Relaxed structures: Mn6PtNi5

Biaxial strain was applied to Mn6PtNi5 in the (010) plane. Positive strain is tensile. The atoms and the rest of the lattice relaxed, so that the only stress is the imposed one.

Mn6PtNi5 (P2/m), -1.2% biaxial strain in the (010) plane, spin-polarized, relaxed in PBE (VASP):
{"group": "P2/m", "cell": {"a": 6.72, "b": 2.954, "c": 8.365, "beta": 111.42}, "sites": [["Mn", "2m", 0.0027, 0, 0.7618], ["Mn", "2m", 0.3332, 0, 0.083], ["Mn", "2m", 0.3499, 0, 0.5876], ["Ni", "1b", 0, 0.5, 0], ["Ni", "2n", 0.3265, 0.5, 0.3313], ["Ni", "2n", 0.337, 0.5, 0.8355], ["Pt", "1f", 0, 0.5, 0.5]]}

Mn6PtNi5 (P2/m), -2.4% biaxial strain in the (010) plane, spin-polarized, relaxed in PBE (VASP):
{"group": "P2/m", "cell": {"a": 6.639, "b": 3.022, "c": 8.263, "beta": 111.42}, "sites": [["Mn", "2m", 0.0018, 0, 0.7613], ["Mn", "2m", 0.3339, 0, 0.0826], ["Mn", "2m", 0.349, 0, 0.5874], ["Ni", "1b", 0, 0.5, 0], ["Ni", "2n", 0.3279, 0.5, 0.3314], ["Ni", "2n", 0.3366, 0.5, 0.8354], ["Pt", "1f", 0, 0.5, 0.5]]}

Mn6PtNi5 (P2/m), -3.6% biaxial strain in the (010) plane, spin-polarized, relaxed in PBE (VASP):
{"group": "P2/m", "cell": {"a": 6.557, "b": 3.096, "c": 8.162, "beta": 111.42}, "sites": [["Mn", "2m", 0.0006, 0, 0.7603], ["Mn", "2m", 0.3342, 0, 0.0825], ["Mn", "2m", 0.3472, 0, 0.5867], ["Ni", "1b", 0, 0.5, 0], ["Ni", "2n", 0.3295, 0.5, 0.3314], ["Ni", "2n", 0.3363, 0.5, 0.8354], ["Pt", "1f", 0, 0.5, 0.5]]}

Mn6PtNi5 (P2/m), -3.6% biaxial strain in the (010) plane, other dimensions held, spin-polarized, relaxed in PBE (VASP):
{"group": "P2/m", "cell": {"a": 6.557, "b": 2.898, "c": 8.162, "beta": 111.42}, "sites": [["Mn", "2m", 0.0036, 0, 0.7628], ["Mn", "2m", 0.3332, 0, 0.0832], ["Mn", "2m", 0.3515, 0, 0.5884], ["Ni", "1b", 0, 0.5, 0], ["Ni", "2n", 0.3251, 0.5, 0.3315], ["Ni", "2n", 0.3374, 0.5, 0.8357], ["Pt", "1f", 0, 0.5, 0.5]]}
